Relaxed structures: La3Co

Films of La3Co with (001) faces were cut to different thicknesses. Each has the bulk's composition, and bare surfaces. The in-plane lattice was held at the bulk's, and all atoms relaxed.

La3Co (Pnma), relaxed in r2SCAN+rVV10:
{"group": "Pnma", "cell": {"a": 6.91, "b": 9.85, "c": 6.786}, "sites": [["Co", "4c", 0.1314, 0.75, 0.4508], ["La", "4c", 0.0715, 0.25, 0.1236], ["La", "8d", 0.1455, 0.0648, 0.6708]]}

The (001) surface of La3Co (Pnma), 6.5 Å film, relaxed in r2SCAN:
16
Lattice="6.9652 0 0 0 9.9351 0 0 0 18.4216" pbc="T T F"
La 2.794 5.476 6.409
La 2.794 9.427 6.409
La 0.602 2.484 6.711
Co 2.532 2.484 7.762
Co 3.024 7.451 8.023
La 6.665 7.451 7.996
La 4.725 0.58 8.695
La 4.725 4.388 8.695
La 1.242 0.58 9.727
La 1.242 4.388 9.727
La 3.183 7.451 10.425
Co 6.506 7.451 10.399
Co 6.015 2.484 10.659
La 4.084 2.484 11.711
La 6.277 5.476 12.012
La 6.277 9.427 12.012

The (001) surface of La3Co (Pnma), 6.5 Å film, relaxed in PBEsol:
16
Lattice="6.9189 0 0 0 9.8377 0 0 0 18.4216" pbc="T T F"
La 2.744 5.399 6.486
La 2.744 9.357 6.486
La 0.555 2.459 6.821
Co 2.552 2.459 7.908
Co 2.981 7.378 8.044
La 6.624 7.378 7.965
La 4.737 0.555 8.708
La 4.737 4.364 8.708
La 1.278 0.555 9.714
La 1.278 4.364 9.714
Co 6.44 7.378 10.377
Co 6.012 2.459 10.514
La 3.165 7.378 10.457
La 4.015 2.459 11.601
La 6.203 5.399 11.936
La 6.203 9.357 11.936

The (001) surface of La3Co (Pnma), 6.5 Å film, relaxed in r2SCAN+rVV10:
16
Lattice="6.9111 0 0 0 9.8477 0 0 0 18.4216" pbc="T T F"
La 2.787 5.423 6.409
La 2.787 9.348 6.409
La 0.566 2.462 6.733
Co 2.514 2.462 7.772
Co 3.004 7.386 8.041
La 6.606 7.386 7.979
La 4.691 0.561 8.7
La 4.691 4.363 8.7
La 1.235 0.561 9.721
La 1.235 4.363 9.721
La 3.15 7.386 10.443
Co 6.459 7.386 10.381
Co 5.97 2.462 10.649
La 4.021 2.462 11.688
La 6.242 5.423 12.013
La 6.242 9.348 12.013

The (001) surface of La3Co (Pnma), 9.7 Å film, relaxed in r2SCAN:
24
Lattice="6.9652 0 0 0 9.9351 0 0 0 21.6616" pbc="T T F"
La 2.769 5.492 6.279
La 2.769 9.41 6.279
La 0.667 2.484 6.642
Co 4.027 7.451 7.532
Co 2.568 2.484 7.71
La 6.41 7.451 7.915
La 4.643 0.681 8.546
La 4.643 4.286 8.546
La 1.061 0.599 9.704
La 1.061 4.368 9.704
La 2.926 7.451 10.046
Co 6.072 2.484 10.459
Co 0.893 7.451 11.203
La 4.039 2.484 11.616
La 5.904 5.567 11.958
La 5.904 9.336 11.958
La 2.322 5.649 13.116
La 2.322 9.254 13.116
La 0.555 2.484 13.746
Co 4.397 7.451 13.951
Co 2.939 2.484 14.13
La 6.298 7.451 15.019
La 4.196 0.525 15.382
La 4.196 4.443 15.382

The (001) surface of La3Co (Pnma), 9.7 Å film, relaxed in PBEsol:
24
Lattice="6.9189 0 0 0 9.8377 0 0 0 21.6616" pbc="T T F"
La 2.548 5.476 6.645
La 2.548 9.28 6.645
La 0.575 2.459 6.864
Co 4.09 7.378 7.726
Co 2.588 2.459 7.808
La 6.459 7.378 8.394
La 4.704 0.676 8.576
La 4.704 4.243 8.576
La 1.137 0.649 9.803
La 1.137 4.27 9.803
La 2.919 7.378 10.005
Co 6.154 2.459 10.143
Co 0.765 7.378 11.519
La 4 2.459 11.657
La 5.781 5.567 11.858
La 5.781 9.189 11.858
La 2.215 5.595 13.085
La 2.215 9.161 13.085
La 0.46 2.459 13.268
Co 2.828 2.459 13.935
Co 4.331 7.378 13.854
La 6.344 7.378 14.797
La 4.371 0.557 15.017
La 4.371 4.361 15.017

The (001) surface of La3Co (Pnma), 9.7 Å film, relaxed in r2SCAN+rVV10:
24
Lattice="6.9111 0 0 0 9.8477 0 0 0 21.6616" pbc="T T F"
La 2.776 5.414 6.283
La 2.776 9.357 6.283
La 0.664 2.462 6.642
Co 3.93 7.386 7.568
Co 2.571 2.462 7.725
La 6.403 7.386 7.946
La 4.637 0.68 8.55
La 4.637 4.244 8.55
La 1.075 0.591 9.71
La 1.075 4.333 9.71
La 2.939 7.386 10.068
Co 6.056 2.462 10.526
Co 0.856 7.386 11.135
La 3.972 2.462 11.594
La 5.836 5.515 11.951
La 5.836 9.257 11.951
La 2.274 5.604 13.112
La 2.274 9.167 13.112
La 0.508 2.462 13.715
Co 4.34 7.386 13.936
Co 2.981 2.462 14.093
La 6.247 7.386 15.019
La 4.135 0.49 15.379
La 4.135 4.433 15.379

The (001) surface of La3Co (Pnma), 13.0 Å film, relaxed in r2SCAN:
32
Lattice="6.9652 0 0 0 9.9351 0 0 0 24.9015" pbc="T T F"
La 2.437 5.475 6.088
La 2.437 9.428 6.088
La 0.608 2.484 6.511
Co 2.566 2.484 7.536
Co 2.85 7.451 7.492
La 6.869 7.451 8.205
La 4.66 0.647 8.388
La 4.66 4.32 8.388
La 1.177 0.647 9.567
La 1.177 4.32 9.567
La 3.111 7.451 10.083
Co 6.078 2.484 10.164
Co 0.922 7.451 11.191
La 4.087 2.484 11.539
La 6.041 5.616 11.836
La 6.041 9.287 11.836
La 2.559 5.616 13.066
La 2.559 9.287 13.066
La 0.605 2.484 13.362
Co 4.404 7.451 13.71
Co 2.596 2.484 14.737
La 6.594 7.451 14.818
La 4.66 0.647 15.334
La 4.66 4.32 15.334
La 1.177 0.647 16.513
La 1.177 4.32 16.513
La 3.387 7.451 16.696
Co 6.048 2.484 17.365
Co 6.332 7.451 17.409
La 4.091 2.484 18.391
La 5.92 5.475 18.814
La 5.92 9.428 18.814

The (001) surface of La3Co (Pnma), 13.0 Å film, relaxed in PBEsol:
32
Lattice="6.9189 0 0 0 9.8377 0 0 0 24.9015" pbc="T T F"
La 2.434 5.351 6.348
La 2.434 9.405 6.348
La 0.513 2.459 6.78
Co 2.588 2.459 7.75
Co 2.816 7.378 7.68
La 6.826 7.378 8.382
La 4.678 0.674 8.596
La 4.678 4.245 8.596
La 1.21 0.642 9.711
La 1.21 4.276 9.711
Co 6.11 2.459 10.053
La 3.167 7.378 10.184
Co 0.885 7.378 11.327
La 3.933 2.459 11.737
La 5.935 5.582 11.859
La 5.935 9.175 11.859
La 2.475 5.582 13.042
La 2.475 9.175 13.042
La 0.473 2.459 13.164
Co 4.345 7.378 13.575
La 6.627 7.378 14.717
Co 2.65 2.459 14.849
La 4.67 0.642 15.19
La 4.67 4.276 15.19
La 1.219 0.674 16.306
La 1.219 4.245 16.306
La 3.367 7.378 16.519
Co 6.047 2.459 17.152
Co 6.276 7.378 17.221
La 3.972 2.459 18.121
La 5.893 5.351 18.553
La 5.893 9.405 18.553

The (001) surface of La3Co (Pnma), 13.0 Å film, relaxed in r2SCAN+rVV10:
32
Lattice="6.9111 0 0 0 9.8477 0 0 0 24.9015" pbc="T T F"
La 2.433 5.411 6.122
La 2.433 9.361 6.122
La 0.551 2.462 6.571
Co 2.537 2.462 7.558
Co 2.848 7.386 7.551
La 6.814 7.386 8.219
La 4.616 0.624 8.415
La 4.616 4.3 8.415
La 1.173 0.634 9.597
La 1.173 4.29 9.597
La 3.112 7.386 10.111
Co 6.042 2.462 10.168
Co 0.912 7.386 11.214
La 4.04 2.462 11.559
La 5.994 5.554 11.839
La 5.994 9.217 11.839
La 2.539 5.554 13.062
La 2.539 9.217 13.062
La 0.584 2.462 13.343
Co 4.368 7.386 13.688
Co 2.586 2.462 14.733
La 6.568 7.386 14.79
La 4.629 0.634 15.305
La 4.629 4.29 15.305
La 1.161 0.624 16.486
La 1.161 4.3 16.486
La 3.358 7.386 16.682
Co 5.993 2.462 17.343
Co 6.304 7.386 17.351
La 4.007 2.462 18.331
La 5.888 5.411 18.779
La 5.888 9.361 18.779

The (001) surface of La3Co (Pnma), 16.2 Å film, relaxed in r2SCAN:
40
Lattice="6.9652 0 0 0 9.9351 0 0 0 28.1415" pbc="T T F"
La 2.412 5.47 6.01
La 2.412 9.433 6.01
La 0.524 2.484 6.438
Co 2.506 2.484 7.419
Co 2.773 7.451 7.414
La 6.735 7.451 8.061
La 4.628 0.678 8.333
La 4.628 4.289 8.333
La 1.106 0.619 9.446
La 1.106 4.349 9.446
Co 6.076 2.484 9.837
La 3.021 7.451 9.972
Co 0.783 7.451 11.134
La 3.922 2.484 11.475
La 5.955 5.649 11.83
La 5.955 9.254 11.83
La 2.437 5.637 12.986
La 2.437 9.266 12.986
La 0.534 2.484 13.154
Co 4.409 7.451 13.803
Co 2.556 2.484 14.338
La 6.431 7.451 14.987
La 4.528 0.669 15.155
La 4.528 4.298 15.155
La 1.01 0.682 16.312
La 1.01 4.286 16.312
La 3.043 7.451 16.667
Co 6.182 2.484 17.007
La 3.944 2.484 18.17
Co 0.889 7.451 18.305
La 5.859 5.587 18.695
La 5.859 9.316 18.695
La 2.337 5.646 19.808
La 2.337 9.257 19.808
La 0.23 2.484 20.081
Co 4.192 2.484 20.727
Co 4.459 7.451 20.722
La 6.441 7.451 21.703
La 4.554 0.502 22.131
La 4.554 4.465 22.131

The (001) surface of La3Co (Pnma), 16.2 Å film, relaxed in PBEsol:
40
Lattice="6.9189 0 0 0 9.8377 0 0 0 28.1415" pbc="T T F"
La 2.283 5.361 6.363
La 2.283 9.395 6.363
La 0.464 2.459 6.78
Co 2.705 7.378 7.714
Co 2.534 2.459 7.758
La 6.765 7.378 8.452
La 4.634 0.67 8.552
La 4.634 4.249 8.552
La 1.152 0.63 9.708
La 1.152 4.289 9.708
Co 6.062 2.459 9.997
La 3.138 7.378 10.191
Co 0.795 7.378 11.366
La 3.873 2.459 11.641
La 5.881 5.595 11.918
La 5.881 9.161 11.918
La 0.458 2.459 13.138
La 2.372 5.586 13.057
La 2.372 9.17 13.057
Co 4.332 7.378 13.707
Co 2.587 2.459 14.435
La 6.461 7.378 15.003
La 4.547 0.667 15.084
La 4.547 4.252 15.084
La 1.038 0.677 16.224
La 1.038 4.242 16.224
La 3.046 7.378 16.501
Co 6.124 2.459 16.775
La 3.781 2.459 17.95
Co 0.857 7.378 18.144
La 5.767 5.549 18.434
La 5.767 9.208 18.434
La 2.284 5.589 19.589
La 2.284 9.168 19.589
La 0.154 2.459 19.689
Co 4.214 2.459 20.427
Co 4.385 7.378 20.384
La 6.455 7.378 21.362
La 4.636 0.442 21.778
La 4.636 4.476 21.778

The (001) surface of La3Co (Pnma), 16.2 Å film, relaxed in r2SCAN+rVV10:
40
Lattice="6.9111 0 0 0 9.8477 0 0 0 28.1415" pbc="T T F"
La 2.445 5.411 6.05
La 2.445 9.361 6.05
La 0.484 2.462 6.511
Co 2.479 2.462 7.473
Co 2.804 7.386 7.477
La 6.674 7.386 8.066
La 4.579 0.653 8.385
La 4.579 4.271 8.385
La 1.1 0.599 9.493
La 1.1 4.325 9.493
Co 6.023 2.462 9.922
La 3.023 7.386 10.017
Co 0.787 7.386 11.146
La 3.879 2.462 11.498
La 5.911 5.581 11.846
La 5.911 9.191 11.846
La 2.417 5.577 12.994
La 2.417 9.195 12.994
La 0.506 2.462 13.168
Co 4.373 7.386 13.771
Co 2.538 2.462 14.371
La 6.405 7.386 14.974
La 4.494 0.653 15.147
La 4.494 4.271 15.147
La 1 0.657 16.295
La 1 4.267 16.295
La 3.032 7.386 16.644
Co 6.124 2.462 16.995
La 3.888 2.462 18.124
Co 0.888 7.386 18.22
La 5.811 5.523 18.649
La 5.811 9.248 18.649
La 2.332 5.576 19.756
La 2.332 9.195 19.756
La 0.237 2.462 20.075
Co 4.107 2.462 20.665
Co 4.432 7.386 20.669
La 6.427 7.386 21.631
La 4.466 0.487 22.091
La 4.466 4.437 22.091
